Relaxed structures: Ga8Al4AsPSb10

In Ga8Al4AsPSb10, every Al atom was replaced by B or In. Each began in the structure of Ga8Al4AsPSb10, and the atoms and the lattice relaxed within its symmetry.

Ga8B4AsPSb10 (Cm), relaxed in PBEsol:
{"group": "Cm", "cell": {"a": 40.668, "b": 4.039, "c": 6.99, "beta": 99.86}, "sites": [["As", "2a", 0.0268, 0.5, 0.8599], ["B", "2a", 0.1689, 0.5, 0.3366], ["B", "2a", 0.1691, 0, 0.8346], ["B", "2a", 0.2423, 0, 0.2424], ["B", "2a", 0.2427, 0.5, 0.7425], ["Ga", "2a", 0.008, 0, 0.0159], ["Ga", "2a", 0.0084, 0.5, 0.5006], ["Ga", "2a", 0.0856, 0, 0.4186], ["Ga", "2a", 0.0873, 0.5, 0.9209], ["Ga", "2a", 0.3249, 0.5, 0.1601], ["Ga", "2a", 0.3251, 0, 0.6567], ["Ga", "2a", 0.4155, 0, 0.0818], ["Ga", "2a", 0.417, 0.5, 0.5839], ["P", "2a", 0.027, 0, 0.3606], ["Sb", "2a", 0.1121, 0.5, 0.2807], ["Sb", "2a", 0.1125, 0, 0.7773], ["Sb", "2a", 0.1856, 0, 0.1858], ["Sb", "2a", 0.1861, 0.5, 0.686], ["Sb", "2a", 0.2592, 0.5, 0.0932], ["Sb", "2a", 0.2595, 0, 0.5921], ["Sb", "2a", 0.3504, 0, 0.017], ["Sb", "2a", 0.3516, 0.5, 0.5185], ["Sb", "2a", 0.442, 0.5, 0.9446], ["Sb", "2a", 0.4424, 0, 0.4398]]}

Ga8In4AsPSb10 (Cm), relaxed in PBEsol:
{"group": "Cm", "cell": {"a": 43.49, "b": 4.355, "c": 7.538, "beta": 99.94}, "sites": [["As", "2a", 0.0178, 0.5, 0.8516], ["Ga", "2a", 0.0032, 0, 0.0115], ["Ga", "2a", 0.0033, 0.5, 0.495], ["Ga", "2a", 0.0734, 0, 0.406], ["Ga", "2a", 0.075, 0.5, 0.9086], ["Ga", "2a", 0.3388, 0.5, 0.1734], ["Ga", "2a", 0.3391, 0, 0.6715], ["Ga", "2a", 0.4204, 0, 0.0868], ["Ga", "2a", 0.4216, 0.5, 0.5889], ["In", "2a", 0.1599, 0.5, 0.3285], ["In", "2a", 0.1601, 0, 0.8244], ["In", "2a", 0.2508, 0, 0.2508], ["In", "2a", 0.2519, 0.5, 0.7522], ["P", "2a", 0.0181, 0, 0.3506], ["Sb", "2a", 0.0945, 0.5, 0.2627], ["Sb", "2a", 0.0947, 0, 0.7595], ["Sb", "2a", 0.1856, 0, 0.1851], ["Sb", "2a", 0.1867, 0.5, 0.6868], ["Sb", "2a", 0.2772, 0.5, 0.1122], ["Sb", "2a", 0.2775, 0, 0.6092], ["Sb", "2a", 0.3587, 0, 0.0255], ["Sb", "2a", 0.3596, 0.5, 0.5265], ["Sb", "2a", 0.441, 0.5, 0.9432], ["Sb", "2a", 0.4412, 0, 0.4394]]}
